Relaxed structures: MgCd2Se3

In MgCd2Se3, a fraction x of the Cd atoms was replaced by Zn. Every composition used one cell of 18 atoms with 6 of these sites, and the atoms and the lattice relaxed.

Mg3Zn2Cd4Se9 (Cm), relaxed in PBEsol (VASP):
{"group": "Cm", "cell": {"a": 7.28, "b": 12.604, "c": 10.253, "beta": 90.12}, "sites": [["Cd", "4b", 0.0013, 0.3353, 0.6673], ["Cd", "4b", 0.1673, 0.1656, 0.3327], ["Mg", "2a", 0.3308, 0, 0.999], ["Mg", "4b", 0.3327, 0.3364, 0.9982], ["Se", "2a", 0.1837, 0.5, 0.5746], ["Se", "2a", 0.3545, 0, 0.25], ["Se", "2a", 0.4997, 0.5, 0.9069], ["Se", "4b", 0.1573, 0.1582, 0.5884], ["Se", "4b", 0.3251, 0.3418, 0.2492], ["Se", "4b", 0.4979, 0.1673, 0.9238], ["Zn", "2a", 0.1714, 0.5, 0.3343], ["Zn", "2a", 0.4967, 0.5, 0.6661]]}

Mg3Zn4Cd2Se9 (Cm), relaxed in PBEsol (VASP):
{"group": "Cm", "cell": {"a": 7.147, "b": 12.372, "c": 10.104, "beta": 90.09}, "sites": [["Cd", "2a", 0.1644, 0.5, 0.3356], ["Cd", "2a", 0.4995, 0.5, 0.6674], ["Mg", "2a", 0.3331, 0, 0.9997], ["Mg", "4b", 0.3354, 0.3301, 0.0006], ["Se", "2a", 0.0183, 0, 0.4087], ["Se", "2a", 0.1695, 0.5, 0.0763], ["Se", "2a", 0.3525, 0, 0.7447], ["Se", "4b", 0.1676, 0.166, 0.0933], ["Se", "4b", 0.3209, 0.3241, 0.7459], ["Se", "4b", 0.492, 0.1758, 0.4201], ["Zn", "4b", 0.1687, 0.1676, 0.3363], ["Zn", "4b", 0.4967, 0.168, 0.6626]]}

Mg3Zn5CdSe9 (P31m), relaxed in PBEsol (VASP):
{"group": "P31m", "cell": {"a": 7.08, "c": 10.04}, "sites": [["Cd", "1a", 0, 0, 0.336], ["Mg", "3c", 0, 0.3382, 0.9976], ["Se", "1a", 0, 0, 0.0758], ["Se", "2b", "1/3", "2/3", 0.0946], ["Se", "3c", 0, 0.3321, 0.7407], ["Se", "3c", 0, 0.6494, 0.4212], ["Zn", "2b", "1/3", "2/3", 0.3389], ["Zn", "3c", 0, 0.6642, 0.6642]]}
